Relaxed structures: Cu2ZnSnO4

Biaxial strain was applied to Cu2ZnSnO4 in the (0001) plane. Positive strain is tensile. Indices refer to the conventional cell of the ordered crystal (P-3m1). The atoms and the rest of the lattice relaxed, so that the only stress is the imposed one.

Cu2ZnSnO4 (P-3m1), unstable to distortion according to a learned potential, relaxed in PBEsol (GPAW):
{"group": "P-3m1", "cell": {"a": 3.233, "c": 11.483}, "sites": [["Cu", "2d", "1/3", "2/3", 0.2396], ["O", "2d", "1/3", "2/3", 0.0852], ["O", "2d", "1/3", "2/3", 0.4047], ["Sn", "1b", 0, 0, 0.5], ["Zn", "1a", 0, 0, 0]]}

Cu2ZnSnO4 (P-3m1), -0.5% biaxial strain in the (0001) plane, relaxed in PBEsol (GPAW):
{"group": "P-3m1", "cell": {"a": 3.217, "c": 11.523}, "sites": [["Cu", "2d", "1/3", "2/3", 0.2394], ["O", "2d", "1/3", "2/3", 0.0855], ["O", "2d", "1/3", "2/3", 0.4041], ["Sn", "1b", 0, 0, 0.5], ["Zn", "1a", 0, 0, 0]]}

Cu2ZnSnO4 (P-3m1), -1% biaxial strain in the (0001) plane, relaxed in PBEsol (GPAW):
{"group": "P-3m1", "cell": {"a": 3.2, "c": 11.564}, "sites": [["Cu", "2d", "1/3", "2/3", 0.2393], ["O", "2d", "1/3", "2/3", 0.0858], ["O", "2d", "1/3", "2/3", 0.4036], ["Sn", "1b", 0, 0, 0.5], ["Zn", "1a", 0, 0, 0]]}

Cu2ZnSnO4 (P-3m1), -1.5% biaxial strain in the (0001) plane, relaxed in PBEsol (GPAW):
{"group": "P-3m1", "cell": {"a": 3.184, "c": 11.604}, "sites": [["Cu", "2d", "1/3", "2/3", 0.2391], ["O", "2d", "1/3", "2/3", 0.0861], ["O", "2d", "1/3", "2/3", 0.403], ["Sn", "1b", 0, 0, 0.5], ["Zn", "1a", 0, 0, 0]]}

Cu2ZnSnO4 (P-3m1), -1.5% biaxial strain in the (0001) plane, other dimensions held, relaxed in PBEsol (GPAW):
{"group": "P-3m1", "cell": {"a": 3.184, "c": 11.484}, "sites": [["Cu", "2d", "1/3", "2/3", 0.2393], ["O", "2d", "1/3", "2/3", 0.0854], ["O", "2d", "1/3", "2/3", 0.4035], ["Sn", "1b", 0, 0, 0.5], ["Zn", "1a", 0, 0, 0]]}
